Relaxed structures: RuIr6Ni

One point defect at a time was put into RuIr6Ni: Ru-on-Ni antisite; Ir-on-Ni antisite; Ir vacancy (next to 8 Ir and 4 Ni). The perfect cell has 32 atoms. Its lattice was held, and the atoms relaxed.

A neutral Ru-on-Ni antisite in RuIr6Ni (P4/mmm), 32-atom cell, relaxed in r2SCAN:
{"group": "I4/mmm", "cell": {"a": 7.594, "c": 15.232}, "sites": [["Ir", "8f", 0.25, 0.25, 0.25], ["Ir", "8h", 0.2497, 0.2497, 0], ["Ir", "16n", 0, 0.2495, 0.1254], ["Ir", "16n", 0, 0.2499, 0.3753], ["Ni", "2b", 0, 0, 0.5], ["Ni", "4c", 0, 0.5, 0], ["Ru", "2a", 0, 0, 0], ["Ru", "4d", 0, 0.5, 0.25], ["Ru", "4e", 0, 0, 0.2512]]}

A neutral Ru-on-Ni antisite in RuIr6Ni (P4/mmm), 32-atom cell, relaxed in PBEsol:
{"group": "I4/mmm", "cell": {"a": 7.568, "c": 15.168}, "sites": [["Ir", "8f", 0.25, 0.25, 0.25], ["Ir", "8h", 0.2498, 0.2498, 0], ["Ir", "16n", 0, 0.2496, 0.1253], ["Ir", "16n", 0, 0.2499, 0.3753], ["Ni", "2b", 0, 0, 0.5], ["Ni", "4c", 0, 0.5, 0], ["Ru", "2a", 0, 0, 0], ["Ru", "4d", 0, 0.5, 0.25], ["Ru", "4e", 0, 0, 0.2511]]}

A neutral Ir-on-Ni antisite in RuIr6Ni (P4/mmm), 32-atom cell, relaxed in r2SCAN:
{"group": "I4/mmm", "cell": {"a": 7.594, "c": 15.232}, "sites": [["Ir", "2a", 0, 0, 0], ["Ir", "8f", 0.25, 0.25, 0.25], ["Ir", "8h", 0.2498, 0.2498, 0.5], ["Ir", "16n", 0, 0.2495, 0.3752], ["Ir", "16n", 0, 0.2508, 0.1258], ["Ni", "2b", 0, 0, 0.5], ["Ni", "4c", 0, 0.5, 0], ["Ru", "4d", 0, 0.5, 0.25], ["Ru", "4e", 0, 0, 0.2511]]}

A neutral Ir-on-Ni antisite in RuIr6Ni (P4/mmm), 32-atom cell, relaxed in PBEsol:
{"group": "I4/mmm", "cell": {"a": 7.568, "c": 15.168}, "sites": [["Ir", "2a", 0, 0, 0], ["Ir", "8f", 0.25, 0.25, 0.25], ["Ir", "8h", 0.2497, 0.2497, 0.5], ["Ir", "16n", 0, 0.2495, 0.3752], ["Ir", "16n", 0, 0.2508, 0.1258], ["Ni", "2b", 0, 0, 0.5], ["Ni", "4c", 0, 0.5, 0], ["Ru", "4d", 0, 0.5, 0.25], ["Ru", "4e", 0, 0, 0.251]]}

A neutral Ir vacancy (next to 8 Ir and 4 Ni) in RuIr6Ni (P4/mmm), 32-atom cell, relaxed in r2SCAN:
{"group": "I4/mmm", "cell": {"a": 7.594, "c": 15.232}, "sites": [["Ir", "2a", 0, 0, 0], ["Ir", "4c", 0, 0.5, 0], ["Ir", "4d", 0, 0.5, 0.25], ["Ir", "4e", 0, 0, 0.2515], ["Ir", "16n", 0, 0.2483, 0.3762], ["Ir", "16n", 0, 0.2504, 0.1253], ["Ni", "8h", 0.2499, 0.2499, 0.5], ["Ru", "8f", 0.25, 0.25, 0.25]]}

A neutral Ir vacancy (next to 8 Ir and 4 Ni) in RuIr6Ni (P4/mmm), 32-atom cell, relaxed in PBEsol:
{"group": "I4/mmm", "cell": {"a": 7.568, "c": 15.168}, "sites": [["Ir", "2b", 0, 0, 0.5], ["Ir", "4c", 0, 0.5, 0], ["Ir", "4d", 0, 0.5, 0.25], ["Ir", "4e", 0, 0, 0.2486], ["Ir", "16n", 0, 0.2482, 0.1237], ["Ir", "16n", 0, 0.2505, 0.3748], ["Ni", "8h", 0.2498, 0.2498, 0.5], ["Ru", "8f", 0.25, 0.25, 0.25]]}
